Relaxed structures: CrMn3Ge4

A uniaxial stress strained CrMn3Ge4 along [0001]. Positive strain is tensile. Indices refer to the conventional cell of the ordered crystal (R3). On the cubic axes of the simpler crystal in which Cr and Mn aren't told apart, [0001] is of the type <111>. The atoms and the rest of the lattice relaxed, so that the only stress is the imposed one.

CrMn3Ge4 (R3), -1.2% uniaxial strain along [0001], spin-polarized, relaxed in PBE (Quantum ESPRESSO):
{"group": "R3", "cell": {"a": 6.763, "c": 8.157}, "sites": [["Cr", "3a", 0, 0, 0.3629], ["Ge", "3a", 0, 0, 0.6573], ["Ge", "9b", 0.0435, 0.7714, 0.1155], ["Mn", "9b", 0.0905, 0.4082, 0.5445]]}

CrMn3Ge4 (R3), -2.4% uniaxial strain along [0001], spin-polarized, relaxed in PBE (Quantum ESPRESSO):
{"group": "R3", "cell": {"a": 6.791, "c": 8.058}, "sites": [["Cr", "3a", 0, 0, 0.3626], ["Ge", "3a", 0, 0, 0.6593], ["Ge", "9b", 0.0424, 0.7697, 0.1151], ["Mn", "9b", 0.0864, 0.4042, 0.5443]]}

CrMn3Ge4 (R3), -3.6% uniaxial strain along [0001], spin-polarized, relaxed in PBE (Quantum ESPRESSO):
{"group": "R3", "cell": {"a": 6.818, "c": 7.959}, "sites": [["Cr", "3a", 0, 0, 0.3622], ["Ge", "3a", 0, 0, 0.661], ["Ge", "9b", 0.0414, 0.7683, 0.1148], ["Mn", "9b", 0.0832, 0.4008, 0.5441]]}

CrMn3Ge4 (R3), -3.6% uniaxial strain along [0001], other dimensions held, spin-polarized, relaxed in PBE (Quantum ESPRESSO):
{"group": "R3", "cell": {"a": 6.735, "c": 7.959}, "sites": [["Cr", "3a", 0, 0, 0.362], ["Ge", "3a", 0, 0, 0.6601], ["Ge", "9b", 0.0413, 0.7687, 0.1147], ["Mn", "9b", 0.0853, 0.4024, 0.5446]]}
